Relaxed structures: Cr2PdTe6

In Cr2PdTe6 at 2 GPa, every Te atom was replaced by S or Se. Each began in the structure of Cr2PdTe6, and the atoms and the lattice relaxed at 2 GPa within its symmetry.

Cr2PdTe6 (P-31m), at 2 GPa, spin-polarized, relaxed in MS-B86bl (VASP):
{"group": "P-31m", "cell": {"a": 6.727, "c": 5.581}, "sites": [["Cr", "2c", "1/3", "2/3", 0], ["Pd", "1a", 0, 0, 0], ["Te", "6k", 0, 0.337, 0.2624]]}

Cr2PdS6 (P-31m), at 2 GPa, spin-polarized, relaxed in PBEsol (VASP):
{"group": "P-31m", "cell": {"a": 5.792, "c": 4.888}, "sites": [["Cr", "2c", "1/3", "2/3", 0], ["Pd", "1a", 0, 0, 0], ["S", "6k", 0, 0.3459, 0.2701]]}

Cr2PdS6 (P-31m), at 2 GPa, spin-polarized, relaxed in MS-B86bl (VASP):
{"group": "P-31m", "cell": {"a": 5.893, "c": 5.344}, "sites": [["Cr", "2c", "1/3", "2/3", 0], ["Pd", "1a", 0, 0, 0], ["S", "6k", 0, 0.3372, 0.2462]]}

Cr2PdSe6 (P-31m), at 2 GPa, spin-polarized, relaxed in PBEsol (VASP):
{"group": "P-31m", "cell": {"a": 6.075, "c": 5.242}, "sites": [["Cr", "2c", "1/3", "2/3", 0], ["Pd", "1a", 0, 0, 0], ["Se", "6k", 0, 0.3438, 0.2693]]}

Cr2PdSe6 (P-31m), at 2 GPa, spin-polarized, relaxed in MS-B86bl (VASP):
{"group": "P-31m", "cell": {"a": 6.161, "c": 5.572}, "sites": [["Cr", "2c", "1/3", "2/3", 0], ["Pd", "1a", 0, 0, 0], ["Se", "6k", 0, 0.3365, 0.2524]]}
